Relaxed structures: BiSI

Films of BiSI with (010) faces were cut to different thicknesses. Each has the bulk's composition, and bare surfaces. The in-plane lattice was held at the bulk's, and all atoms relaxed.

The (010) surface of BiSI (Pnma), 6.2 Å film, relaxed in r2SCAN (VASP):
18
Lattice="10.6756 0 0 0 8.7757 0 0 0 17.1575" pbc="T T F"
S 10.264 1.406 6.448
S 5.749 5.794 6.448
Bi 6.576 3.555 6.648
I 2.082 4.036 6.564
Bi 9.437 7.943 6.648
I 3.255 8.424 6.564
Bi 1.5 1.26 8.579
S 4.939 3.019 8.579
I 8.878 4.191 8.579
Bi 3.838 5.648 8.579
S 0.399 7.407 8.579
I 7.135 8.579 8.579
Bi 6.576 3.555 10.51
Bi 9.437 7.943 10.51
I 2.082 4.036 10.593
I 3.255 8.424 10.593
S 10.264 1.406 10.709
S 5.749 5.794 10.709

The (010) surface of BiSI (Pnma), 8.3 Å film, relaxed in r2SCAN (VASP):
24
Lattice="10.6756 0 0 0 8.7757 0 0 0 19.2362" pbc="T T F"
S 10.197 0.997 6.192
S 5.816 5.385 6.192
I 1.929 3.902 6.391
I 3.409 8.29 6.391
Bi 6.736 3.14 6.907
Bi 9.277 7.528 6.907
Bi 1.33 0.941 8.023
Bi 4.008 5.329 8.023
I 8.851 4.32 8.571
I 7.162 8.707 8.571
S 4.958 2.913 8.684
S 0.38 7.301 8.684
S 10.296 1.475 10.552
S 5.718 5.863 10.552
I 3.513 0.068 10.665
I 1.825 4.456 10.665
Bi 6.667 3.447 11.213
Bi 9.346 7.835 11.213
Bi 1.399 1.247 12.329
Bi 3.939 5.635 12.329
I 7.267 0.486 12.845
I 8.746 4.874 12.845
S 4.859 3.391 13.044
S 0.479 7.779 13.044
